Computed properties of YbGaO3 (Pnma)

YbGaO3 was derived from YbFeO3 (Pnma) by replacing Fe by Ga.

How was it computed?
PBEsol: plane-wave DFT (our DFT code), gave the structure
MACE-MPA-0: machine-learned potential, relaxed for itself
BEEF-vdW: plane-wave DFT (VASP), at the PBEsol geometry

Computing times, on virtual CPUs of a shared AMD EPYC server
Method | k-points | One run
PBEsol (our DFT code) | 6×5×7 | 75 s on 4 CPUs
BEEF-vdW (VASP) | 6×5×7 | not given
r2SCAN (our DFT code) | 6×5×7 | 57 s on 4 CPUs
HSE06 (our DFT code) | 6×5×7 | 11 min on 16 CPUs
MACE-MPA-0 | n/a | under 1 s on 1 CPU
One run is the wall time to compute the 20-atom cell from scratch, at fixed geometry with those k-points, plus any analysis of its bands, orbitals and charges, which differs between methods.

BEEF-vdW: The 4f electrons are frozen in the core as in Yb3+, so there are no 4f levels or moments. BEEF-vdW is a GGA with nonlocal correlation for dispersion forces, fitted with surface chemistry in mind. BEEF-vdW typically makes a semiconductor's gap 0.9 eV too narrow. A review of the runs doubts the band gap and formation energy from HSE06 (our DFT code), r2SCAN (our DFT code) and PBEsol (our DFT code), as a missing or small moment may come from starting with too little spin, or none.

What does the calculation predict?
Property | Method and value
Band gap (eV) | PBEsol gives 0.00, BEEF-vdW gives 4.04
Formation energy (eV/atom) | PBEsol gives −2.444
Volume per atom (Å³) | PBEsol gives 10.77, MACE-MPA-0 gives 11.30
Bulk modulus (GPa) | MACE-MPA-0 gives 133

It has no band gap in PBEsol. It has none in HSE06 either. In VASP, PBEsol gives a band gap of 3.89 eV and a formation energy of −2.893 eV/atom.

What is known of its stability?
At 0 K, MACE-MPA-0 finds no imaginary vibration in a supercell of 80 atoms.

Where are the atoms?
data_YbGaO3
_symmetry_space_group_name_H-M 'Pnma'
_symmetry_Int_Tables_number 62
_cell_length_a 5.519
_cell_length_b 7.477
_cell_length_c 5.217
_cell_angle_alpha 90
_cell_angle_beta 90
_cell_angle_gamma 90
loop_
_atom_site_label
_atom_site_fract_x
_atom_site_fract_y
_atom_site_fract_z
O1 0.04 0.75 0.1133
O2 0.3063 0.057 0.1915
Ga1 0 0 0
Yb1 0.0696 0.25 0.4812

Yb has 8 O at 2.20 to 2.64 Å; Ga has 6 O at 1.97 to 2.01 Å.